Orthorhombic ScSnH5 from first principles

ScSnH5 was derived from ScSnF5 (Immm) by replacing F by H.

Method
Structure relaxed by r2SCAN in the program VASP. Also run on that structure: RPA@r2SCAN (VASP). Relaxed separately: PBEsol (VASP) and the machine-learned potential PET-MAD-S 1.6.

Computing times, on virtual CPUs of a shared Intel Xeon server
Method | k-points | One run
r2SCAN (VASP) | 10×10×10 | not given
r2SCAN (GPAW) | 10×10×10 | 4.2 min on 8 CPUs
PBEsol (VASP) | 10×10×10 | not given
HSE06 (VASP) | 10×10×10 | not given
RPA@r2SCAN (VASP) | n/a | not given
PET-MAD-S 1.6 | n/a | under 1 s on 1 CPU
One run is the wall time to compute the 7-atom cell from scratch, at fixed geometry with those k-points, plus any analysis of its bands, orbitals and charges, which differs between methods. HSE06 (VASP) takes its exact exchange from every second k-point along each axis. The RPA's time for a cell covers about twenty starts of its program, on the primitive cell and several k-meshes, which count as one run.

A machine-learned potential finds that this structure, once disturbed, distorts and gains at least 138 meV per atom. The RPA's numerical error is about 5 meV per atom in a crystal with a clear gap and 15 in one without, or at times three times that, so it doesn't resolve smaller differences. The density of states is a broadened average over interpolated bands, and can be 20% or more from the value at the Fermi level itself.

Structure
The crystal is orthorhombic, Immm (No. 71), with a = 3.813 Å, b = 5.951 Å, c = 7.995 Å. Its sites are H 2b (1/2, 0, 0), 4g (0, 0.333, 0), 4i (0, 0, 0.247); Sc 2a (0, 0, 0); Sn 2c (0, 0, 1/2).

Properties
Method | Formation energy (eV/atom) | Volume per atom (Å³) | Density of states at E_F (states/eV per atom)
r2SCAN | 0.098 | 12.96 | 0.12
PBEsol | 0.095 | 12.66 | 0.13
RPA@r2SCAN | 0.188 | n/a | n/a
PET-MAD-S 1.6 | 0.140 | 12.86 | n/a

It has no band gap in r2SCAN. It has none in HSE06 either.

Stability
At 0 K, PET-MAD-S 1.6 finds it unstable, with imaginary vibration at the zone centre (down to 430i cm⁻¹). In r2SCAN it is unstable against its elements.